Relaxed structures: Hf4GaO8

Biaxial strain was applied to Hf4GaO8 in the (001) plane. Positive strain is tensile. The atoms and the rest of the lattice relaxed, so that the only stress is the imposed one.

Hf4GaO8 (F-43m), relaxed in r2SCAN+SOC:
{"group": "F-43m", "cell": {"a": 9.201}, "sites": [["Ga", "4a", 0, 0, 0], ["Hf", "16e", 0.1233, 0.1233, 0.6233], ["O", "16e", 0.1045, 0.1045, 0.3955], ["O", "16e", 0.1467, 0.1467, 0.8533]]}

Hf4GaO8 (F-43m), relaxed in HSE03:
{"group": "F-43m", "cell": {"a": 9.226}, "sites": [["Ga", "4a", 0, 0, 0], ["Hf", "16e", 0.1233, 0.1233, 0.3767], ["O", "16e", 0.1039, 0.1039, 0.6039], ["O", "16e", 0.1472, 0.1472, 0.1472]]}

Hf4GaO8 (F-43m), -0.5% biaxial strain in the (001) plane, relaxed in r2SCAN:
{"group": "I-4m2", "cell": {"a": 6.476, "c": 9.265}, "sites": [["Ga", "2a", 0, 0, 0], ["Hf", "8i", 0, 0.2466, 0.6234], ["O", "8i", 0, 0.2107, 0.3968], ["O", "8i", 0, 0.2919, 0.852]]}

Hf4GaO8 (F-43m), -0.5% biaxial strain in the (001) plane, relaxed in PBEsol:
{"group": "I-4m2", "cell": {"a": 6.449, "c": 9.227}, "sites": [["Ga", "2a", 0, 0, 0], ["Hf", "8i", 0, 0.2465, 0.6233], ["O", "8i", 0, 0.2116, 0.3963], ["O", "8i", 0, 0.2908, 0.8525]]}

Hf4GaO8 (F-43m), -0.5% biaxial strain in the (001) plane, relaxed in r2SCAN+SOC:
{"group": "I-4m2", "cell": {"a": 6.473, "c": 9.263}, "sites": [["Ga", "2a", 0, 0, 0], ["Hf", "8i", 0, 0.2466, 0.6234], ["O", "8i", 0, 0.2108, 0.3969], ["O", "8i", 0, 0.2918, 0.8519]]}

Hf4GaO8 (F-43m), -0.5% biaxial strain in the (001) plane, relaxed in HSE03:
{"group": "I-4m2", "cell": {"a": 6.491, "c": 9.288}, "sites": [["Ga", "2a", 0, 0, 0], ["Hf", "8i", 0, 0.2466, 0.6234], ["O", "8i", 0, 0.2095, 0.3974], ["O", "8i", 0, 0.2927, 0.8515]]}

Hf4GaO8 (F-43m), -0.5% biaxial strain in the (001) plane, relaxed in HSE06:
{"group": "I-4m2", "cell": {"a": 6.489, "c": 9.285}, "sites": [["Ga", "2a", 0, 0, 0], ["Hf", "8i", 0, 0.2466, 0.6234], ["O", "8i", 0, 0.2095, 0.3975], ["O", "8i", 0, 0.2927, 0.8515]]}

Hf4GaO8 (F-43m), -1% biaxial strain in the (001) plane, relaxed in r2SCAN:
{"group": "I-4m2", "cell": {"a": 6.443, "c": 9.327}, "sites": [["Ga", "2a", 0, 0, 0], ["Hf", "8i", 0, 0.2465, 0.6235], ["O", "8i", 0, 0.2125, 0.3981], ["O", "8i", 0, 0.2902, 0.8507]]}

Hf4GaO8 (F-43m), -1% biaxial strain in the (001) plane, relaxed in PBEsol:
{"group": "I-4m2", "cell": {"a": 6.417, "c": 9.289}, "sites": [["Ga", "2a", 0, 0, 0], ["Hf", "8i", 0, 0.2464, 0.6234], ["O", "8i", 0, 0.2134, 0.3976], ["O", "8i", 0, 0.2891, 0.8512]]}

Hf4GaO8 (F-43m), -1% biaxial strain in the (001) plane, relaxed in r2SCAN+SOC:
{"group": "I-4m2", "cell": {"a": 6.441, "c": 9.327}, "sites": [["Ga", "2a", 0, 0, 0], ["Hf", "8i", 0, 0.2465, 0.6235], ["O", "8i", 0, 0.2127, 0.3983], ["O", "8i", 0, 0.2901, 0.8505]]}

Hf4GaO8 (F-43m), -1% biaxial strain in the (001) plane, relaxed in HSE03:
{"group": "I-4m2", "cell": {"a": 6.459, "c": 9.352}, "sites": [["Ga", "2a", 0, 0, 0], ["Hf", "8i", 0, 0.2465, 0.6235], ["O", "8i", 0, 0.2114, 0.3989], ["O", "8i", 0, 0.291, 0.8501]]}

Hf4GaO8 (F-43m), -1% biaxial strain in the (001) plane, relaxed in HSE06:
{"group": "I-4m2", "cell": {"a": 6.457, "c": 9.351}, "sites": [["Ga", "2a", 0, 0, 0], ["Hf", "8i", 0, 0.2465, 0.6235], ["O", "8i", 0, 0.2115, 0.399], ["O", "8i", 0, 0.291, 0.8501]]}

Hf4GaO8 (F-43m), -1.5% biaxial strain in the (001) plane, relaxed in r2SCAN:
{"group": "I-4m2", "cell": {"a": 6.411, "c": 9.393}, "sites": [["Ga", "2a", 0, 0, 0], ["Hf", "8i", 0, 0.2464, 0.6236], ["O", "8i", 0, 0.2144, 0.3996], ["O", "8i", 0, 0.2884, 0.8492]]}

Hf4GaO8 (F-43m), -1.5% biaxial strain in the (001) plane, relaxed in PBEsol:
{"group": "I-4m2", "cell": {"a": 6.385, "c": 9.353}, "sites": [["Ga", "2a", 0, 0, 0], ["Hf", "8i", 0, 0.2464, 0.6234], ["O", "8i", 0, 0.2153, 0.399], ["O", "8i", 0, 0.2873, 0.8497]]}

Hf4GaO8 (F-43m), -1.5% biaxial strain in the (001) plane, relaxed in r2SCAN+SOC:
{"group": "I-4m2", "cell": {"a": 6.408, "c": 9.395}, "sites": [["Ga", "2a", 0, 0, 0], ["Hf", "8i", 0, 0.2464, 0.6236], ["O", "8i", 0, 0.2147, 0.3999], ["O", "8i", 0, 0.2882, 0.849]]}

Hf4GaO8 (F-43m), -1.5% biaxial strain in the (001) plane, relaxed in HSE03 (doubtful: the cells may be in different spin or electronic states, so their differences needn't come from the stated change):
{"group": "I-4m2", "cell": {"a": 6.426, "c": 9.441}, "sites": [["Ga", "2a", 0, 0, 0], ["Hf", "8i", 0, 0.2462, 0.6237], ["O", "8i", 0, 0.2141, 0.4016], ["O", "8i", 0, 0.2887, 0.848]]}

Hf4GaO8 (F-43m), -1.5% biaxial strain in the (001) plane, relaxed in HSE06 (doubtful: the cells may be in different spin or electronic states, so their differences needn't come from the stated change):
{"group": "I-4m2", "cell": {"a": 6.424, "c": 9.456}, "sites": [["Ga", "2a", 0, 0, 0], ["Hf", "8i", 0, 0.2461, 0.6238], ["O", "8i", 0, 0.2149, 0.4025], ["O", "8i", 0, 0.2883, 0.8474]]}

Hf4GaO8 (F-43m), -1.5% biaxial strain in the (001) plane, other dimensions held, relaxed in r2SCAN:
{"group": "I-4m2", "cell": {"a": 6.411, "c": 9.204}, "sites": [["Ga", "2a", 0, 0, 0], ["Hf", "8i", 0, 0.2466, 0.6234], ["O", "8i", 0, 0.2137, 0.396], ["O", "8i", 0, 0.2897, 0.8523]]}

Hf4GaO8 (F-43m), -1.5% biaxial strain in the (001) plane, other dimensions held, relaxed in PBEsol:
{"group": "I-4m2", "cell": {"a": 6.385, "c": 9.167}, "sites": [["Ga", "2a", 0, 0, 0], ["Hf", "8i", 0, 0.2465, 0.6233], ["O", "8i", 0, 0.2148, 0.3955], ["O", "8i", 0, 0.2886, 0.8528]]}

Hf4GaO8 (F-43m), -1.5% biaxial strain in the (001) plane, other dimensions held, relaxed in r2SCAN+SOC:
{"group": "I-4m2", "cell": {"a": 6.408, "c": 9.201}, "sites": [["Ga", "2a", 0, 0, 0], ["Hf", "8i", 0, 0.2466, 0.6234], ["O", "8i", 0, 0.2138, 0.3961], ["O", "8i", 0, 0.2897, 0.8522]]}

Hf4GaO8 (F-43m), -1.5% biaxial strain in the (001) plane, other dimensions held, relaxed in HSE03:
{"group": "I-4m2", "cell": {"a": 6.426, "c": 9.226}, "sites": [["Ga", "2a", 0, 0, 0], ["Hf", "8i", 0, 0.2466, 0.6234], ["O", "8i", 0, 0.2125, 0.3967], ["O", "8i", 0, 0.2907, 0.8518]]}

Hf4GaO8 (F-43m), -1.5% biaxial strain in the (001) plane, other dimensions held, relaxed in HSE06:
{"group": "I-4m2", "cell": {"a": 6.424, "c": 9.223}, "sites": [["Ga", "2a", 0, 0, 0], ["Hf", "8i", 0, 0.2466, 0.6234], ["O", "8i", 0, 0.2125, 0.3967], ["O", "8i", 0, 0.2907, 0.8518]]}
